ZnPb4S3Se2 (I4/mmm)

ZnPb4S3Se2 was modelled from MgPb4S3Se2 (I4/mmm; itself made from PbS by substitution) by replacing Mg by Zn.

Our DFT code relaxed the cell in HSE06, with our DFT code's soft PAW datasets, plane waves to 420 eV, Gaussian smearing of 0.02 eV. That geometry also served for r2SCAN+rVV10+SOC (our DFT code) and the hybrid HISS+SOC (our DFT code). A copy was also relaxed with r2SCAN (our DFT code).

Computing times, on virtual CPUs of a shared AMD EPYC server
Method | k-points | One run
HSE06 (our DFT code) | 6×6×6 | 39 s on 8 CPUs
r2SCAN (our DFT code) | 6×6×6 | 52 s on 1 CPU
MS-PBEl (VASP) | 6×6×6 | not given
r2SCAN+rVV10+SOC (our DFT code) | 6×6×6 | 55 s on 2 CPUs
HISS+SOC (our DFT code) | 3×3×3 | 2.2 min on 4 CPUs
One run is the wall time to compute the 10-atom cell from scratch, at fixed geometry with those k-points, plus any analysis of its bands, orbitals and charges, which differs between methods.

A machine-learned potential finds that this structure, once disturbed, distorts and gains at least 60 meV per atom. The formation energy's elemental references include the S8 molecule. HISS is a doubly range-separated hybrid on PBE, with exact exchange only at middle range.

The crystal is tetragonal, I4/mmm (No. 139), with a = 4.270 Å, c = 29.668 Å. Its sites are Zn 2a (0, 0, 0); S 4e (0, 0, 0.0781), 2b (0, 0, 1/2); Se 4e (0, 0, 0.2961); Pb 4e (0, 0, 0.1993), 4e (0, 0, 0.4123). Zn has 6 S at 2.32 to 3.02 Å.

Band gap (eV): HSE06 gives 1.47, r2SCAN gives 1.09, r2SCAN+rVV10+SOC gives 0.88, HISS+SOC gives 1.24
Formation energy (eV/atom): HSE06 gives −0.549, r2SCAN gives −0.627
Volume per atom (Å³): HSE06 gives 27.05, r2SCAN gives 26.88
Harmonic-mean electron mass (m_e): r2SCAN gives 0.348

In HSE06 the gap is indirect.

At 0 K, PBEsol in our DFT code finds it unstable, with imaginary vibration at the zone centre (down to 146i cm⁻¹).